Relaxed structures: CsRbH2Cl4

Films of CsRbH2Cl4 with (100) faces were cut to different thicknesses. Each has the bulk's composition, and bare surfaces. The in-plane lattice was held at the bulk's, and all atoms relaxed.

The (100) surface of CsRbH2Cl4 (I422), 3.6 Å film, relaxed in HSE06:
8
Lattice="7.3152 0 0 0 8.7976 0 0 0 15.2064" pbc="T T F"
Cl 1.329 2.076 6.796
Cl 5.986 6.722 6.796
Rb 3.658 0 7.603
H 0 2.063 7.603
Cs 3.658 4.399 7.603
H 0 6.734 7.603
Cl 5.986 2.076 8.411
Cl 1.329 6.722 8.411

The (100) surface of CsRbH2Cl4 (I422), 3.6 Å film, relaxed in PBEsol:
8
Lattice="7.1538 0 0 0 8.6293 0 0 0 15.2064" pbc="T T F"
Cl 1.302 2.037 6.74
Cl 5.852 6.592 6.74
Rb 3.577 0 7.603
H 0 2.024 7.603
Cs 3.577 4.315 7.603
H 0 6.605 7.603
Cl 5.852 2.037 8.466
Cl 1.302 6.592 8.466

The (100) surface of CsRbH2Cl4 (I422), 3.6 Å film, relaxed in r2SCAN:
8
Lattice="7.2457 0 0 0 8.671 0 0 0 15.2064" pbc="T T F"
Cl 1.292 2.031 6.733
Cl 5.954 6.64 6.733
Rb 3.623 0 7.603
H 0 2.016 7.603
Cs 3.623 4.336 7.603
H 0 6.655 7.603
Cl 5.954 2.031 8.473
Cl 1.292 6.64 8.473

The (100) surface of CsRbH2Cl4 (I422), 7.2 Å film, relaxed in HSE06:
16
Lattice="7.3152 0 0 0 8.7976 0 0 0 18.7834" pbc="T T F"
Cl 1.433 1.913 6.395
Cl 5.882 6.884 6.395
H 0.365 1.989 7.241
H 6.951 6.809 7.241
Cs 3.658 4.399 7.803
Rb 3.658 0 8.232
Cl 6.203 2.127 8.412
Cl 1.112 6.67 8.412
Cl 2.546 2.272 10.371
Cl 4.769 6.526 10.371
Rb 0 4.399 10.551
Cs 0 0 10.98
H 4.022 2.41 11.542
H 3.293 6.388 11.542
Cl 5.091 2.486 12.388
Cl 2.225 6.312 12.388

The (100) surface of CsRbH2Cl4 (I422), 7.2 Å film, relaxed in PBEsol:
16
Lattice="7.1538 0 0 0 8.6293 0 0 0 18.7834" pbc="T T F"
Cl 1.426 1.897 6.488
Cl 5.728 6.733 6.488
H 0.313 1.971 7.38
H 6.841 6.658 7.38
Cs 3.577 4.315 7.75
Rb 3.577 0 8.15
Cl 6.102 2.088 8.47
Cl 1.052 6.541 8.47
Cl 2.525 2.226 10.313
Cl 4.629 6.403 10.313
Rb 0 4.315 10.633
Cs 0 0 11.033
H 3.89 2.343 11.404
H 3.264 6.286 11.404
Cl 5.003 2.418 12.296
Cl 2.151 6.211 12.296

The (100) surface of CsRbH2Cl4 (I422), 7.2 Å film, relaxed in r2SCAN:
16
Lattice="7.2457 0 0 0 8.671 0 0 0 18.7834" pbc="T T F"
Cl 1.405 1.846 6.424
Cl 5.841 6.825 6.424
H 0.341 1.93 7.307
H 6.905 6.741 7.307
Cs 3.623 4.336 7.724
Rb 3.623 0 8.195
Cl 6.166 2.079 8.459
Cl 1.08 6.592 8.459
Cl 2.543 2.256 10.324
Cl 4.703 6.415 10.324
Rb 0 4.336 10.589
Cs 0 0 11.06
H 3.964 2.405 11.476
H 3.282 6.266 11.476
Cl 5.028 2.489 12.359
Cl 2.218 6.182 12.359

The (100) surface of CsRbH2Cl4 (I422), 10.7 Å film, relaxed in HSE06:
24
Lattice="7.3152 0 0 0 8.7976 0 0 0 22.3603" pbc="T T F"
Cl 1.312 1.925 6.438
Cl 6.003 6.873 6.438
H 0.254 2.021 7.344
H 7.061 6.777 7.344
Cs 3.658 4.399 7.564
Rb 3.658 0 8.017
Cl 6.184 2.162 8.497
Cl 1.132 6.636 8.497
Cl 2.51 2.311 10.138
Cl 4.805 6.487 10.138
Cs 0 0 11.18
H 3.658 2.328 11.18
Rb 0 4.399 11.18
H 3.658 6.469 11.18
Cl 4.805 2.311 12.222
Cl 2.51 6.487 12.222
Cl 1.132 2.162 13.864
Cl 6.184 6.636 13.864
Rb 3.658 0 14.343
Cs 3.658 4.399 14.796
H 7.061 2.021 15.016
H 0.254 6.777 15.016
Cl 6.003 1.925 15.922
Cl 1.312 6.873 15.922

The (100) surface of CsRbH2Cl4 (I422), 10.7 Å film, relaxed in PBEsol:
24
Lattice="7.1538 0 0 0 8.6293 0 0 0 22.3603" pbc="T T F"
Cl 1.304 1.904 6.557
Cl 5.85 6.725 6.557
H 0.208 2.011 7.512
H 6.946 6.619 7.512
Cs 3.577 4.315 7.58
Rb 3.577 0 8.015
Cl 6.062 2.146 8.606
Cl 1.092 6.483 8.606
Cl 2.44 2.266 10.117
Cl 4.714 6.363 10.117
Cs 0 0 11.18
H 3.577 2.283 11.18
Rb 0 4.315 11.18
H 3.577 6.346 11.18
Cl 4.714 2.266 12.243
Cl 2.44 6.363 12.243
Cl 1.092 2.146 13.754
Cl 6.062 6.483 13.754
Rb 3.577 0 14.345
H 6.946 2.011 14.848
Cs 3.577 4.315 14.781
H 0.208 6.619 14.848
Cl 5.85 1.904 15.803
Cl 1.304 6.725 15.803

The (100) surface of CsRbH2Cl4 (I422), 10.7 Å film, relaxed in r2SCAN:
24
Lattice="7.2457 0 0 0 8.671 0 0 0 22.3603" pbc="T T F"
Cl 1.279 1.859 6.498
Cl 5.967 6.812 6.498
H 0.225 1.986 7.438
H 7.021 6.685 7.438
Cs 3.623 4.336 7.516
Rb 3.623 0 8.042
Cl 6.133 2.158 8.577
Cl 1.113 6.513 8.577
Cl 2.486 2.305 10.122
Cl 4.76 6.366 10.122
Cs 0 0 11.18
H 3.623 2.324 11.18
Rb 0 4.336 11.18
H 3.623 6.347 11.18
Cl 4.76 2.305 12.239
Cl 2.486 6.366 12.239
Cl 1.113 2.158 13.783
Cl 6.133 6.513 13.783
Rb 3.623 0 14.319
Cs 3.623 4.336 14.844
H 7.021 1.986 14.922
H 0.225 6.685 14.922
Cl 5.967 1.859 15.862
Cl 1.279 6.812 15.862

The (100) surface of CsRbH2Cl4 (I422), 14.3 Å film, relaxed in HSE06:
32
Lattice="7.3152 0 0 0 8.7976 0 0 0 25.9372" pbc="T T F"
Cl 1.342 1.92 6.285
Cl 5.973 6.878 6.285
H 0.304 2.022 7.177
H 7.011 6.775 7.177
Cs 3.658 4.399 7.552
Rb 3.658 0 8.004
Cl 6.185 2.177 8.367
Cl 1.13 6.62 8.367
Cl 2.518 2.294 10.089
Cl 4.797 6.504 10.089
Rb 0 4.399 10.693
Cs 0 0 10.905
H 3.79 2.294 11.297
H 3.526 6.503 11.297
Cl 4.809 2.275 12.274
Cl 2.506 6.523 12.274
Cl 1.152 2.124 13.663
Cl 6.164 6.673 13.663
H 0.132 2.105 14.64
H 7.183 6.693 14.64
Cs 3.658 4.399 15.032
Rb 3.658 0 15.244
Cl 6.176 2.105 15.848
Cl 1.139 6.693 15.848
Cl 2.527 2.221 17.57
Cl 4.788 6.576 17.57
Rb 0 4.399 17.933
Cs 0 0 18.385
H 3.962 2.376 18.761
H 3.354 6.421 18.761
Cl 5 2.479 19.653
Cl 2.315 6.319 19.653

The (100) surface of CsRbH2Cl4 (I422), 14.3 Å film, relaxed in PBEsol:
32
Lattice="7.1538 0 0 0 8.6293 0 0 0 25.9372" pbc="T T F"
Cl 1.328 1.886 6.541
Cl 5.826 6.743 6.541
H 0.236 2.011 7.481
H 6.918 6.618 7.481
Cs 3.577 4.315 7.597
Rb 3.577 0 8.065
Cl 6.072 2.168 8.577
Cl 1.082 6.462 8.577
Cl 2.491 2.275 10.156
Cl 4.663 6.354 10.156
Rb 0 4.315 11.043
Cs 0 0 11.067
H 3.644 2.242 11.281
H 3.51 6.387 11.281
Cl 4.73 2.189 12.331
Cl 2.424 6.44 12.331
Cl 1.153 2.125 13.606
Cl 6.001 6.504 13.606
H 0.067 2.073 14.657
H 7.087 6.557 14.657
Rb 3.577 0 14.894
Cs 3.577 4.315 14.87
Cl 6.068 2.039 15.781
Cl 1.086 6.59 15.781
Cl 2.495 2.147 17.361
Cl 4.659 6.482 17.361
Rb 0 4.315 17.872
Cs 0 0 18.341
H 3.813 2.303 18.456
H 3.341 6.326 18.456
Cl 4.905 2.428 19.396
Cl 2.249 6.201 19.396

The (100) surface of CsRbH2Cl4 (I422), 14.3 Å film, relaxed in r2SCAN:
32
Lattice="7.2457 0 0 0 8.671 0 0 0 25.9372" pbc="T T F"
Cl 1.302 1.836 6.445
Cl 5.943 6.835 6.445
H 0.256 1.981 7.368
H 6.99 6.69 7.368
Cs 3.623 4.336 7.52
Rb 3.623 0 8.074
Cl 6.134 2.178 8.516
Cl 1.111 6.493 8.516
Cl 2.514 2.309 10.132
Cl 4.732 6.362 10.132
Cs 0 0 11.011
Rb 0 4.336 10.969
H 3.699 2.254 11.287
H 3.547 6.417 11.287
Cl 4.751 2.184 12.314
Cl 2.495 6.487 12.314
Cl 1.128 2.151 13.623
Cl 6.118 6.52 13.623
H 0.076 2.081 14.65
H 7.169 6.59 14.65
Cs 3.623 4.336 14.926
Rb 3.623 0 14.968
Cl 6.136 2.026 15.805
Cl 1.109 6.645 15.805
Cl 2.512 2.157 17.421
Cl 4.734 6.514 17.421
Rb 0 4.336 17.864
Cs 0 0 18.417
H 3.879 2.355 18.569
H 3.367 6.316 18.569
Cl 4.925 2.5 19.492
Cl 2.321 6.171 19.492
